Computed properties of Mg3VO4 (Cmmm)

The starting structure is a calculated one from the Open Quantum Materials Database.

How was it computed?
We optimised the atoms and lattice with plane-wave HSE06 in our DFT code, keeping the symmetry. We then ran r2SCAN+SOC (VASP) on the result. For comparison we relaxed it with r2SCAN (our DFT code) and PBEsol+U (VASP; U = 3.1 eV on V d).

Computing times, on virtual CPUs of a shared AMD EPYC server
Method | k-points | One run
HSE06 (our DFT code) | 3×3×5 | 52 s on 1 CPU
r2SCAN (our DFT code) | 7×7×12 | 54 s on 1 CPU
PBEsol+U (VASP) | 7×7×12 | not given
MS2 (VASP) | 7×7×12 | not given
r2SCAN-L (VASP) | 7×7×12 | not given
r2SCAN+SOC (VASP) | 7×7×12 | not given
HISS (our DFT code) | 3×3×5 | 60 s on 1 CPU
PBEsol+DMFT (w2dynamics) | 12×8×8 | not given
One run is the wall time to compute the 8-atom cell from scratch, at fixed geometry with those k-points, plus any analysis of its bands, orbitals and charges, which differs between methods. Semilocal runs correct the energies, forces and stresses of HSE06 (our DFT code) and HISS (our DFT code) for a coarse k-mesh, and a single run's time leaves them out. DMFT's k-points and times are for primitive cells, which can have fewer atoms, and one run covers its bands and all the iterations of its loop.

The HSE06 k-mesh is coarse, which can put its gap about 0.05 eV off. Bulk Mg3VO4 was computed with parallel spins. At its relaxed geometry under PBEsol, the lower of two antiparallel starts ends about 255 meV per magnetic atom lower, so the moment, gap and stability given are not the ground state's.

Where are the atoms?
The crystal is orthorhombic (Cmmm). Its primitive cell in extended XYZ format, in Å:
8
Lattice="2.9931 -4.2328 0 2.9931 4.2328 0 0 0 3.0032" pbc="T T T"
O 1.459 0 1.502
O 4.528 0 1.502
O 2.993 -2.147 0
O 2.993 2.147 0
Mg 0 0 0
Mg 1.497 2.116 1.502
Mg 1.497 -2.116 1.502
V 2.993 0 0

What does the calculation predict?
Property | Method and value
Band gap (eV) | HSE06 gives 2.20, r2SCAN gives 0.96, r2SCAN+SOC gives 0.91, PBEsol+U gives 1.04
Formation energy (eV/atom) | HSE06 gives −2.704, r2SCAN gives −2.755
Spin moment per atom (μB) | HSE06 gives 0.38, r2SCAN gives 0.38, r2SCAN+SOC gives 0.37, PBEsol+U gives 0.38
Volume per atom (Å³) | HSE06 gives 9.51, r2SCAN gives 9.53, PBEsol+U gives 9.60

The hybrid HISS in our DFT code disagrees on the band gap, giving 3.67 eV. All-electron PBEsol in the program FLEUR disagrees on the band gap, giving 0.00 eV. Dynamical mean-field theory (PBEsol+DMFT in w2dynamics; U = 5.8 eV and J = 0.64 eV on V d; a static U of 8 eV on O p) describes the paramagnet at 600 K. Such results depend on U and J, and a gap is typically 0.6 eV off. The paramagnet is an insulator, whose states are 89% V d just below the gap and 56% just above. It has a gap of about 3.3 eV and unscreened d moments of up to 2.9 μB.

What is known of its stability?
At 0 K, HSE06 finds no imaginary vibration at the zone centre.